Computed properties of Ir3CuAl4 (Pmmm)

This crystal was derived from Rh3CuAl4 (Pmmm) by replacing Rh by Ir.

The geometry is from r2SCAN (VASP, 500 eV cutoff) under symmetry constraints. Values from PBEsol (VASP) and the machine-learned potential PET-OMat-S follow a separate relaxation.

Computing times, on virtual CPUs of a shared Intel Xeon server
Method | k-points | One run
r2SCAN (VASP) | 13×9×4 | not given
r2SCAN (GPAW) | 13×9×4 | 4.5 min on 8 CPUs
PBEsol (VASP) | 13×9×4 | not given
MS-PBEl (VASP) | 13×9×4 | not given
PET-OMat-S | n/a | under 1 s on 1 CPU
One run is the wall time to compute the 8-atom cell from scratch, at fixed geometry with those k-points, plus any analysis of its bands, orbitals and charges, which differs between methods.

A machine-learned potential finds that this structure, once disturbed, distorts and gains at least 6 meV per atom. The density of states is a broadened average over interpolated bands, and can be 20% or more from the value at the Fermi level itself.

{"space_group": "Pmmm (No. 47)", "abc_angstrom": [2.949, 4.251, 8.521], "angles": [90, 90, 90], "sites": [["Al", "1f", 0.5, 0.5, 0], ["Al", "1h", 0.5, 0.5, 0.5], ["Al", "2s", 0.5, 0, 0.2521], ["Cu", "1c", 0, 0, 0.5], ["Ir", "1a", 0, 0, 0], ["Ir", "2r", 0, 0.5, 0.251]]}

At 0 K, PET-OMat-S finds it unstable against strain.

Property | r2SCAN | PBEsol | PET-OMat-S
Formation energy (eV/atom) | −0.849 | −0.757 | −0.755
Volume per atom (Å³) | 13.35 | 13.32 | 13.65
Density of states at E_F (states/eV per atom) | 0.36 | 0.38 | n/a

It has no band gap in r2SCAN, and the states at the Fermi level are mainly Ir d.